Computed properties of K2C4N4IBr (C2/m)

K2C4N4IBr was modelled from KC2N2I (C2/m) by replacing 50% of the I by Br in an ordered pattern.

Method
The geometry is from PBEsol (our DFT code, 420 eV cutoff) under symmetry constraints. Single-point runs followed with the hybrid HSE06 (our DFT code) and the hybrid PBE0+SOC (our DFT code).

Computing times, on virtual CPUs of a shared AMD EPYC server
Method | k-points | One run
PBEsol (our DFT code) | 6×4×6 | 56 s on 1 CPU
r2SCAN (our DFT code) | 6×4×6 | 44 s on 1 CPU
SCAN+rVV10 (VASP) | 6×4×6 | not given
HSE06 (our DFT code) | 3×2×3 | 44 s on 1 CPU
PBE0+SOC (our DFT code) | 3×2×3 | 4 min on 2 CPUs
HSE06+BSE (VASP) | 5×3×5 | not given
One run is the wall time to compute the 12-atom cell from scratch, at fixed geometry with those k-points, plus any analysis of its bands, orbitals and charges, which differs between methods. The time of a method with +BSE in its name includes its semilocal bands and screening, but not the run whose gap it borrows.

The formation energy's elemental references include the Br2 molecule, diamond-cubic C and the I2 molecule. PBE0 is a global hybrid on PBE. PBE0 typically makes a semiconductor's gap 0.5 eV too wide.

Structure
The crystal is monoclinic, C2/m (No. 12), with a = 19.474 Å, b = 4.461 Å, c = 7.307 Å, β = 110.7°. Its sites are C 4i (0.3923, 0, 0.001), 4i (0.1176, 0, 0.513); N 4i (0.6685, 0, 0.005), 4i (0.1792, 0, 0.526); K 4i (0.2461, 0, 0.242); Br 2b (0, 1/2, 0); I 2c (0, 0, 1/2).

Properties
Property | Method and value
Band gap (eV) | PBEsol gives 4.53, HSE06 gives 5.86, PBE0+SOC gives 6.44
Formation energy (eV/atom) | PBEsol gives 0.089
Volume per atom (Å³) | PBEsol gives 24.74
Bulk modulus (GPa) | PBEsol gives 10
Harmonic-mean electron mass (m_e) | PBEsol gives 1.568
Long-wavelength refractive index | PBEsol gives 1.58

In PBEsol the gap is indirect; the valence edge is mainly I p; the conduction edge is mainly C p and N p. SCAN+rVV10 in the program VASP disagrees on the harmonic-mean electron mass, giving 1.089 m_e. LDA in the program VASP has no result, as it relaxes the crystal to another structure. Excitons were added by the Bethe-Salpeter equation (HSE06+BSE, in VASP), on PBEsol bands moved rigidly to the gap of HSE06. A supercell's folded zone can make an indirect gap and its exciton count as direct. In tests, such excitons' binding energies lay up to 35% above those of published calculations. The ions are held still. In a polar crystal their screening weakens the real binding, at times severalfold if it is well under 1 eV. The equation's k-mesh and limited bands can put its refractive index 5% off, or 10% near the absorption edge. HSE06's gap is often 1 to 3 eV too narrow in a wide-gap crystal, and about 1 eV in a thin film, which puts the excitons too low by as much, and an index up to 15% too high. In HSE06+BSE, the lowest direct exciton's binding energy is 2.22 eV and the mean refractive index at 589 nm is 1.71. The binding energy counts from the smallest direct gap, and that exciton is dark or weak.

Stability
At 0 K, PBEsol finds it unstable, with imaginary vibration at the zone centre (down to 106i cm⁻¹). In PBEsol it is unstable against its elements.